K6CoO4 (P63mc)

The starting structure is that of K6CdO4 (P63mc), with Cd replaced by Co.

VASP relaxed the atoms and the lattice in PBE+U, with PBE PAW potentials (O, K_sv, Co), a 520 eV cutoff, Gaussian smearing of 0.05 eV, U = 3.32 eV on Co d and 3×3×4 k-points along the computed cell's own vectors. r2SCAN was run once at that geometry, with no U, from the same starting spins. The spins are collinear and spin–orbit coupling is left out, so no moment has an orbital part. An atom's moment is the part within a sphere round it, so the atoms' moments needn't add up to the cell's. In a test, such moments on V to Ni lay typically 0.2 to 0.4 μB from measured ordered moments. In a test, a search of spin orders like the one below ended with antiparallel spins for three in four known antiferromagnets, and with parallel ones for seven in eight ferromagnets.

Computing times, on virtual CPUs of a shared Intel Xeon server
Method | k-points | Work | Runs | Total CPU time
PBE+U (VASP) | 3×3×4 | 1 cell of 22 atoms, relaxed | 4 | 1.8 h
r2SCAN (VASP) | 3×3×4 | 1 cell of 22 atoms, fixed geometry | 1 | 77 min
A total includes any relaxation, mostly from another method's geometry, and further runs for band edges, spin states, other properties or references, whose cells and meshes can differ.

The PBE+U formation energy is against the pure elements, each relaxed by the same method but with no U on Co. It includes the fitted corrections of Wang et al. (2021) that the Materials Project uses: −0.687 eV for each O and −1.638 eV for each Co. In a test on known compounds, such values lay typically 0.05 eV per atom from measured enthalpies, and over 0.18 in one case of ten. It doesn't show whether the crystal is stable against other compounds.

The crystal is hexagonal (P63mc). Its 22-atom cell in fractional coordinates:
a, b, c = 8.592, 8.592, 6.649 Å; α, β, γ = 90°, 90°, 120°
O 0.7987 0.5973 0.8517
O 0.2013 0.7987 0.3517
O 0.5973 0.7987 0.3517
O 0.4027 0.2013 0.8517
O 0.7987 0.2013 0.8517
O 0.2013 0.4027 0.3517
O 0.3333 0.6667 0.9452
O 0.6667 0.3333 0.4452
K 0.0728 0.5364 0.6403
K 0.5364 0.0728 0.1403
K 0.4636 0.5364 0.6403
K 0.4636 0.9272 0.6403
K 0.8545 0.7089 0.4735
K 0.1455 0.8545 0.9735
K 0.5364 0.4636 0.1403
K 0.7089 0.8545 0.9735
K 0.1455 0.2911 0.9735
K 0.8545 0.1455 0.4735
K 0.2911 0.1455 0.4735
K 0.9272 0.4636 0.1403
Co 0.3333 0.6667 0.2505
Co 0.6667 0.3333 0.7505

Spin moments in μB, in the same order of atoms:
PBE+U: −0.04 0.04 0.04 −0.04 −0.04 0.04 0.05 −0.05 0.00 0.00 0.00 0.00 0.00 0.00 0.00 0.00 0.00 0.00 0.00 0.00 2.62 −2.62
r2SCAN: −0.06 0.06 0.06 −0.06 −0.06 0.06 0.08 −0.08 0.00 0.00 0.00 0.00 0.00 0.00 0.00 0.00 0.00 0.00 0.00 0.00 2.55 −2.55

Net spin moment of the 22-atom cell: PBE+U gives 0.00 μB, r2SCAN gives 0.00 μB
Formation energy: PBE+U gives −1.324 eV/atom
Volume: PBE+U gives 19.32 Å³ per atom

In PBE+U the state given has antiparallel spins that cancel, and a gap at the computed k-points. Its spins started with sizes of 4 μB on Co. The crystal was first relaxed from a start with parallel spins, and one other pattern of signs was then tried at that geometry. That lay 1 meV per atom of Co below the first state, so it was relaxed in its turn and is the one given. The first had parallel spins, with a net moment of 6.00 μB for this cell. So small a difference leaves the true order open. The relaxation kept the symmetry of the atoms and their starting spins. Any distortions of under 0.02 Å were then averaged out.